Computed properties of SbAs5S3Se6 (Cm)

SbAs5S3Se6 was derived from Sb2SSe2 (R-3m) by replacing 83.3% of the Sb by As in an ordered pattern.

Method
We optimised the atoms and lattice with plane-wave r2SCAN+D3(BJ) in VASP, keeping the symmetry. We then ran the hybrid HSE06+D3(BJ) (VASP) on the result. For comparison we relaxed it with rev-vdW-DF2 (VASP).

Computing times, on virtual CPUs of a shared AMD EPYC server
Method | k-points | One run
r2SCAN+D3(BJ) (VASP) | 4×4×3 | 4.7 min on 2 CPUs
rev-vdW-DF2 (VASP) | 4×4×3 | 2.4 min on 4 CPUs
HSE06+D3(BJ) (VASP) | 3×3×2 | 4.5 min on 16 CPUs
One run is the wall time to compute the 15-atom cell from scratch, at fixed geometry with those k-points, plus any analysis of its bands, orbitals and charges, which differs between methods.

Spin-orbit coupling is left out of the properties listed below, though the crystal holds Sb. The formation energy's elemental references include the S8 molecule. Optical values are for the mean permittivity over polarisations, from direct transitions, broadened by 0.1 eV or more, and lack excitons, local fields and phonons. They have a k-mesh of their own (6×6×4), which can leave them a few per cent off. For HSE06+D3(BJ) they come from the transitions of r2SCAN+D3(BJ), all moved by the difference between the direct gaps, which can jump by a few tenths of an eV where that gap changes its k-point or its bands. The onset of absorption is not the band gap. In tests on known crystals, it was typically 23% too low in PBEsol and 8% too low in r2SCAN, but 9% too high with the hybrid HSE06.

Properties
Method | Band gap (eV) | Formation energy (eV/atom) | Volume per atom (Å³) | Onset of strong absorption (10 per μm), in eV
r2SCAN+D3(BJ) | 0.61 | −0.150 | 23.06 | 1.27
HSE06+D3(BJ) | 0.85 | n/a | n/a | 1.47
rev-vdW-DF2 | 0.24 | −0.190 | 23.01 | 1.09

In r2SCAN+D3(BJ) the gap is direct in this ordered cell; the valence edge is mainly Se p.

Stability
Its r2SCAN+D3(BJ) energy of mixing from Sb2SSe2 and As2SSe2 in the R-3m structure is +4 meV/atom.

Structure
The crystal is monoclinic, Cm (No. 8), with a = 6.531 Å, b = 11.287 Å, c = 9.636 Å, β = 103.1°. Its sites are S 4b (0.326, 0.3329, 0.992), 2a (0.337, 0, 0.994); Se 4b (0.098, 0.3189, 0.341), 2a (0.143, 0, 0.343), 4b (0.054, 0.1653, 0.666), 2a (0.559, 0, 0.667); As 2a (0.939, 0, 0.817), 4b (0.444, 0.1667, 0.822), 4b (0.230, 0.1662, 0.191); Sb 2a (0.718, 0, 0.156).